Relaxed structures: CaY2Au3

In CaY2Au3, a fraction x of the Au atoms was replaced by Pt. Every composition used one cell of 12 atoms with 6 of these sites, and the atoms and the lattice relaxed.

CaY2Au3 (P4/mmm), relaxed in LDA (VASP):
{"group": "P4/mmm", "cell": {"a": 3.518, "c": 10.622}, "sites": [["Au", "1d", 0.5, 0.5, 0.5], ["Au", "2h", 0.5, 0.5, 0.1805], ["Ca", "1a", 0, 0, 0], ["Y", "2g", 0, 0, 0.3331]]}

CaY2Au3 (P4/mmm), relaxed in MS-B86bl (VASP):
{"group": "P4/mmm", "cell": {"a": 3.605, "c": 10.882}, "sites": [["Au", "1d", 0.5, 0.5, 0.5], ["Au", "2h", 0.5, 0.5, 0.1855], ["Ca", "1a", 0, 0, 0], ["Y", "2g", 0, 0, 0.3347]]}

Ca2Y4PtAu5 (I4/mmm), relaxed in r2SCAN (our DFT code):
{"group": "I4/mmm", "cell": {"a": 5.063, "c": 21.458}, "sites": [["Au", "2a", 0, 0, 0], ["Au", "4e", 0, 0, 0.1579], ["Au", "4e", 0, 0, 0.341], ["Ca", "4d", 0, 0.5, 0.25], ["Pt", "2b", 0, 0, 0.5], ["Y", "8g", 0, 0.5, 0.0809]]}

Ca2Y4PtAu5 (I4/mmm), relaxed in PBEsol (our DFT code):
{"group": "I4/mmm", "cell": {"a": 5.019, "c": 21.226}, "sites": [["Au", "2a", 0, 0, 0], ["Au", "4e", 0, 0, 0.1578], ["Au", "4e", 0, 0, 0.3413], ["Ca", "4d", 0, 0.5, 0.25], ["Pt", "2b", 0, 0, 0.5], ["Y", "8g", 0, 0.5, 0.0809]]}

CaY2Pt2Au (I4mm), relaxed in PBEsol (our DFT code):
{"group": "I4mm", "cell": {"a": 4.917, "c": 21.12}, "sites": [["Au", "2a", 0, 0, 0.2479], ["Au", "2a", 0, 0, 0.9151], ["Ca", "4b", 0, 0.5, 0.0018], ["Pt", "2a", 0, 0, 0.0911], ["Pt", "2a", 0, 0, 0.4051], ["Pt", "2a", 0, 0, 0.5918], ["Pt", "2a", 0, 0, 0.7507], ["Y", "4b", 0, 0.5, 0.164], ["Y", "4b", 0, 0.5, 0.3333]]}

CaY2Pt2Au (I4mm), relaxed in LDA (VASP):
{"group": "I4mm", "cell": {"a": 4.871, "c": 20.9}, "sites": [["Au", "2a", 0, 0, 0.2479], ["Au", "2a", 0, 0, 0.9159], ["Ca", "4b", 0, 0.5, 0.0017], ["Pt", "2a", 0, 0, 0.0902], ["Pt", "2a", 0, 0, 0.4062], ["Pt", "2a", 0, 0, 0.5908], ["Pt", "2a", 0, 0, 0.7508], ["Y", "4b", 0, 0.5, 0.1638], ["Y", "4b", 0, 0.5, 0.3336]]}

CaY2Pt2Au (I4mm), relaxed in MS-B86bl (VASP):
{"group": "I4mm", "cell": {"a": 4.978, "c": 21.428}, "sites": [["Au", "2a", 0, 0, 0.2482], ["Au", "2a", 0, 0, 0.9128], ["Ca", "4b", 0, 0.5, 0.002], ["Pt", "2a", 0, 0, 0.0931], ["Pt", "2a", 0, 0, 0.4035], ["Pt", "2a", 0, 0, 0.5936], ["Pt", "2a", 0, 0, 0.7502], ["Y", "4b", 0, 0.5, 0.1646], ["Y", "4b", 0, 0.5, 0.3327]]}

CaY2Pt2Au (I4mm), relaxed in HSE06 (our DFT code):
{"group": "I4mm", "cell": {"a": 4.977, "c": 21.424}, "sites": [["Au", "2a", 0, 0, 0.2477], ["Au", "2a", 0, 0, 0.9145], ["Ca", "4b", 0, 0.5, 0.0021], ["Pt", "2a", 0, 0, 0.0926], ["Pt", "2a", 0, 0, 0.4032], ["Pt", "2a", 0, 0, 0.5932], ["Pt", "2a", 0, 0, 0.7506], ["Y", "4b", 0, 0.5, 0.1641], ["Y", "4b", 0, 0.5, 0.3329]]}

Ca2Y4Pt5Au (I4/mmm), relaxed in PBEsol (our DFT code):
{"group": "I4/mmm", "cell": {"a": 4.898, "c": 20.946}, "sites": [["Au", "2a", 0, 0, 0], ["Ca", "4d", 0, 0.5, 0.25], ["Pt", "2b", 0, 0, 0.5], ["Pt", "4e", 0, 0, 0.1594], ["Pt", "4e", 0, 0, 0.3397], ["Y", "8g", 0, 0.5, 0.0859]]}

CaY2Pt3 (P4/mmm), relaxed in r2SCAN (our DFT code):
{"group": "P4/mmm", "cell": {"a": 3.493, "c": 10.418}, "sites": [["Ca", "1a", 0, 0, 0], ["Pt", "1d", 0.5, 0.5, 0.5], ["Pt", "2h", 0.5, 0.5, 0.1813], ["Y", "2g", 0, 0, 0.3328]]}

CaY2Pt3 (P4/mmm), relaxed in PBEsol (our DFT code):
{"group": "P4/mmm", "cell": {"a": 3.461, "c": 10.324}, "sites": [["Ca", "1a", 0, 0, 0], ["Pt", "1d", 0.5, 0.5, 0.5], ["Pt", "2h", 0.5, 0.5, 0.1814], ["Y", "2g", 0, 0, 0.3329]]}

CaY2Pt3 (P4/mmm), relaxed in LDA (VASP):
{"group": "P4/mmm", "cell": {"a": 3.43, "c": 10.224}, "sites": [["Ca", "1a", 0, 0, 0], ["Pt", "1d", 0.5, 0.5, 0.5], ["Pt", "2h", 0.5, 0.5, 0.1796], ["Y", "2g", 0, 0, 0.3323]]}

CaY2Pt3 (P4/mmm), relaxed in MS-B86bl (VASP):
{"group": "P4/mmm", "cell": {"a": 3.505, "c": 10.457}, "sites": [["Ca", "1a", 0, 0, 0], ["Pt", "1d", 0.5, 0.5, 0.5], ["Pt", "2h", 0.5, 0.5, 0.1857], ["Y", "2g", 0, 0, 0.3343]]}
